Computed properties of In3Sb3SeTe8 (Cm)

The starting structure is that of Sb2Te3 (R-3m), with 1/9 of the Te replaced by Se and 1/2 of the Sb replaced by In in one ordered arrangement.

Method
Structure relaxed by PBE+D3(BJ) in the program VASP. Relaxed separately: the machine-learned potential PET-OMat-S+D3(BJ).

Computing times, on virtual CPUs of a shared server
Method | k-points | One run
PBE+D3(BJ) (VASP) | 6×6×3 | 3 min on 6 CPUs
PET-OMat-S+D3(BJ) | n/a | under 1 s on 1 CPU
One run is the wall time to compute the 15-atom cell from scratch, at fixed geometry with those k-points, plus any analysis of its bands, orbitals and charges, which differs between methods.

Structure
The crystal is monoclinic (Cm). Its primitive cell in fractional coordinates:
a, b, c = 4.261, 11.116, 11.024 Å; α, β, γ = 116.96°, 90°, 101.05°
Se 0.1877 0.3754 0.3432
In 0.6052 0.2104 0.2034
In 0.7341 0.4683 0.7995
In 0.2646 0.5291 0.207
Sb 0.3987 0.7975 0.8024
Sb 0.9336 0.8672 0.1978
Sb 0.0673 0.1345 0.8049
Te 0.4724 0.9449 0.63
Te 0.8598 0.7197 0.3659
Te 0.0037 0.0074 0.0071
Te 0.1403 0.2805 0.6368
Te 0.529 0.058 0.3681
Te 0.6713 0.3426 0.0095
Te 0.8049 0.6097 0.6278
Te 0.3274 0.6549 0.9966

Sb has 6 Te at 2.95 to 3.18 Å.

Properties
Method | Formation energy (eV/atom) | Volume per atom (Å³) | Bulk modulus (GPa)
PBE+D3(BJ) | −0.206 | 30.30 | n/a
PET-OMat-S+D3(BJ) | −0.221 | 30.00 | 37

It has no band gap in PBE+D3(BJ).

Stability
At 0 K, PET-OMat-S+D3(BJ) finds no imaginary vibration in a supercell of 60 atoms.